NiTa2S6 (P42/mnm)

NiTa2S6 was derived from NiTa2O6 (P42/mnm) by replacing O by S.

How was it computed?
Structure relaxed by r2SCAN in our DFT code. Relaxed separately: PBEsol (our DFT code), the hybrid HSE12 (our DFT code) and the hybrid HSE06 (our DFT code).

Computing times, on virtual CPUs of a shared AMD EPYC server
Method | k-points | One run
r2SCAN (our DFT code) | 7×7×4 | 1.8 min on 1 CPU
PBEsol (our DFT code) | 7×7×4 | 53 s on 1 CPU
MGGAC (VASP) | 7×7×4 | not given
r2SCAN+rVV10 (our DFT code) | 7×7×4 | 39 s on 2 CPUs
HSE12 (our DFT code) | 7×7×4 | 34 s on 16 CPUs
HSE06 (our DFT code) | 7×7×4 | 37 s on 16 CPUs
HSE06 (VASP) | 4×4×2 | not given
PBEsol+DMFT (w2dynamics) | 6×6×4 | not given
One run is the wall time to compute the 18-atom cell from scratch, at fixed geometry with those k-points, plus any analysis of its bands, orbitals and charges, which differs between methods. DMFT's k-points and times are for primitive cells, which can have fewer atoms, and one run covers its bands and all the iterations of its loop.

A machine-learned potential finds that this structure, once disturbed, distorts and gains at least 11 meV per atom. The properties listed below are for a state with no moment on Ni. The formation energy's elemental references include the S8 molecule. HSE06 tends to make a metal's bands too wide and its moments too large, so a GGA is often nearer to measurement. HSE12 is a refit of the screened hybrid HSE06, with more exact exchange. The density of states is a broadened average over interpolated bands, and can be 20% or more from the value at the Fermi level itself.

Where are the atoms?
{"space_group": "P42/mnm (No. 136)", "abc_angstrom": [5.738, 5.738, 10.397], "angles": [90, 90, 90], "sites": [["S", "4f", 0.288, 0.288, 0], ["S", "8j", 0.3092, 0.3092, 0.3363], ["Ni", "2a", 0, 0, 0], ["Ta", "4e", 0, 0, 0.3451]]}

What is known of its stability?
At 0 K, r2SCAN finds a vibration that is very soft or unstable.

What does the calculation predict?
Property | Method and value
Formation energy (eV/atom) | r2SCAN gives −0.840, PBEsol gives −0.741, HSE06 gives −0.757
Volume per atom (Å³) | r2SCAN gives 19.02, PBEsol gives 18.41, HSE12 gives 19.41, HSE06 gives 19.27
Density of states within 0.4 eV of E_F (states/eV per atom) | r2SCAN gives 0.41, PBEsol gives 0.47

It has no band gap in r2SCAN, and the states at the Fermi level are mainly S p, Ni d and Ta d. Dynamical mean-field theory (PBEsol+DMFT in w2dynamics; U = 8.9 eV and J = 0.93 eV on Ni d; a static U of 3 eV on S p) describes the paramagnet at 600 K. Such results depend on U and J, and some true Mott insulators stay metals. The paramagnet is a Fermi liquid. It has a mass enhancement of 1.2 and no large unscreened d moment.